Relaxed structures: Sr2TlInI6

One point defect at a time was put into Sr2TlInI6: Sr vacancy (site 1 of 2); Sr vacancy (site 2 of 2). The perfect cell has 30 atoms. Its lattice was held, and the atoms relaxed.

Sr2TlInI6 (R3), relaxed in HSE06 (VASP):
{"group": "R3", "cell": {"a": 8.669, "c": 22.425}, "sites": [["I", "9b", 0.057, 0.7053, 0.7741], ["I", "9b", 0.0593, 0.3537, 0.2732], ["In", "3a", 0, 0, 0.5001], ["Sr", "3a", 0, 0, 0.2], ["Sr", "3a", 0, 0, 0.7008], ["Tl", "3a", 0, 0, 0.9985]]}

A neutral Sr vacancy (site 1 of 2) in Sr2TlInI6 (R3), 30-atom cell, relaxed in HSE06 (VASP):
29
Lattice="-4.3347 -7.5079 0 4.3347 -7.5079 0 0 0 22.4247" pbc="T T T"
I -1.325 -12.226 1.286
I 2.581 -10.05 1.286
I -1.256 -7.756 1.286
Sr 0 -5.005 2.755
In 0 -10.011 3.674
I 1.545 -7.026 4.941
I -2.522 -5.333 4.941
I 0.977 -2.657 4.941
Sr 0 0 6.639
Tl 0 -5.005 7.384
I -0.973 -12.646 8.8
I 2.769 -9.536 8.8
I -1.796 -7.85 8.8
Sr 0 -10.011 10.554
In 0 0 11.169
I 1.505 -12.083 12.69
I -2.547 -10.278 12.69
I 1.042 -7.671 12.69
Sr 0 -5.005 14.335
Tl 0 -10.011 15.19
I -1.35 -6.953 16.673
I 2.362 -5.201 16.673
I -1.012 -2.862 16.673
In 0 -5.005 18.4
I 1.139 -7.217 20.061
I -2.485 -4.885 20.061
I 1.346 -2.913 20.061
Sr 0 -10.011 21.576
Tl 0 0 21.847

A neutral Sr vacancy (site 1 of 2) in Sr2TlInI6 (R3), 30-atom cell, relaxed in PBEsol (VASP):
29
Lattice="-4.2476 -7.357 0 4.2476 -7.357 0 0 0 21.8622" pbc="T T T"
I -1.237 -12.032 1.274
I 2.543 -9.769 1.274
I -1.306 -7.627 1.274
Sr 0 -4.905 2.637
In 0 -9.809 3.568
I 1.469 -6.923 4.808
I -2.483 -5.167 4.808
I 1.014 -2.623 4.808
Sr 0 0 6.457
Tl 0 -4.905 7.168
I -1.025 -12.405 8.585
I 2.76 -9.399 8.585
I -1.735 -7.624 8.585
Sr 0 -9.809 10.284
In 0 0 10.875
I 1.392 -11.906 12.404
I -2.512 -9.967 12.404
I 1.12 -7.555 12.404
Sr 0 -4.905 13.945
Tl 0 -9.809 14.803
I -1.33 -6.872 16.224
I 2.369 -5.073 16.224
I -1.039 -2.769 16.224
In 0 -4.905 17.932
I 1.188 -7.061 19.6
I -2.461 -4.855 19.6
I 1.273 -2.798 19.6
Sr 0 -9.809 21.028
Tl 0 0 21.297

A neutral Sr vacancy (site 1 of 2) in Sr2TlInI6 (R3), 30-atom cell, relaxed in r2SCAN (VASP):
29
Lattice="-4.3234 -7.4884 0 4.3234 -7.4884 0 0 0 22.2708" pbc="T T T"
I -1.292 -12.231 1.291
I 2.592 -9.98 1.291
I -1.3 -7.742 1.291
Sr 0 -4.992 2.717
In 0 -9.984 3.671
I 1.534 -7.023 4.901
I -2.525 -5.305 4.901
I 0.991 -2.649 4.901
Sr 0 0 6.591
Tl 0 -4.992 7.337
I -0.999 -12.605 8.735
I 2.769 -9.539 8.735
I -1.77 -7.809 8.735
Sr 0 -9.984 10.485
In 0 0 11.089
I 1.477 -12.083 12.611
I -2.556 -10.214 12.611
I 1.079 -7.656 12.611
Sr 0 -4.992 14.218
Tl 0 -9.984 15.112
I -1.373 -6.956 16.538
I 2.387 -5.2 16.538
I -1.014 -2.821 16.538
In 0 -4.992 18.262
I 1.154 -7.203 19.933
I -2.491 -4.887 19.933
I 1.337 -2.887 19.933
Sr 0 -9.984 21.44
Tl 0 0 21.683

A neutral Sr vacancy (site 2 of 2) in Sr2TlInI6 (R3), 30-atom cell, relaxed in HSE06 (VASP):
29
Lattice="-4.3347 -7.5079 0 4.3347 -7.5079 0 0 0 22.4247" pbc="T T T"
I -1.41 -11.959 1.486
I 2.392 -10.257 1.486
I -0.982 -7.815 1.486
Sr 0 -5.005 3.222
In 0 -10.011 3.541
I 1.395 -12.108 4.851
I -2.514 -10.169 4.851
I 1.119 -7.754 4.851
Tl 0 -5.005 7.713
I -1.269 -12.542 8.886
I 2.827 -9.844 8.886
I -1.557 -7.646 8.886
Sr 0 -10.011 10.479
In 0 0 10.769
I 1.424 -12.149 12.672
I -2.564 -10.175 12.672
I 1.14 -7.708 12.672
Sr 0 -5.005 14.045
Tl 0 -10.011 14.918
I -1.5 -7.007 16.36
I 2.484 -5.304 16.36
I -0.983 -2.705 16.36
Sr 0 0 17.843
In 0 -5.005 18.56
I 1.01 -12.714 20.104
I -2.846 -9.534 20.104
I 1.836 -7.784 20.104
Sr 0 -10.011 21.525
Tl 0 0 22.41

A neutral Sr vacancy (site 2 of 2) in Sr2TlInI6 (R3), 30-atom cell, relaxed in PBEsol (VASP):
29
Lattice="-4.2476 -7.357 0 4.2476 -7.357 0 0 0 21.8622" pbc="T T T"
I -1.375 -11.777 1.431
I 2.391 -10.016 1.431
I -1.017 -7.635 1.431
Sr 0 -4.905 3.137
In 0 -9.809 3.49
I 1.479 -11.844 4.867
I -2.501 -10.073 4.867
I 1.022 -7.511 4.867
Tl 0 -4.905 7.334
I -1.514 -7.353 8.737
I 2.877 -4.992 8.737
I -1.363 -2.369 8.737
Sr 0 -9.809 10.206
In 0 0 10.493
I 1.293 -12.017 12.338
I -2.559 -9.825 12.338
I 1.266 -7.586 12.338
Sr 0 -4.905 13.624
Tl 0 -9.809 14.537
I -1.425 -6.915 15.892
I 2.453 -5.134 15.892
I -1.028 -2.665 15.892
Sr 0 0 17.368
In 0 -4.905 18.084
I 1.071 -12.472 19.573
I -2.841 -9.406 19.573
I 1.77 -7.551 19.573
Sr 0 -9.809 20.991
Tl 0 0 21.846

A neutral Sr vacancy (site 2 of 2) in Sr2TlInI6 (R3), 30-atom cell, relaxed in r2SCAN (VASP):
29
Lattice="-4.3234 -7.4884 0 4.3234 -7.4884 0 0 0 22.2708" pbc="T T T"
Tl 0 0 0
I -1.433 -11.955 1.495
I 2.423 -10.24 1.495
I -0.991 -7.758 1.495
Sr 0 -4.992 3.269
In 0 -9.984 3.57
I 1.394 -12.097 4.908
I -2.527 -10.136 4.908
I 1.132 -7.721 4.908
Tl 0 -4.992 7.527
I -1.322 -12.526 8.809
I 2.862 -9.858 8.809
I -1.54 -7.569 8.809
Sr 0 -9.984 10.385
In 0 0 10.642
I 1.39 -12.163 12.553
I -2.582 -10.099 12.553
I 1.192 -7.691 12.553
Sr 0 -4.992 13.917
Tl 0 -9.984 14.809
I -1.488 -7.012 16.219
I 2.493 -5.271 16.219
I -1.005 -2.694 16.219
Sr 0 0 17.727
In 0 -4.992 18.418
I 1.022 -12.667 19.958
I -2.835 -9.528 19.958
I 1.812 -7.758 19.958
Sr 0 -9.984 21.422
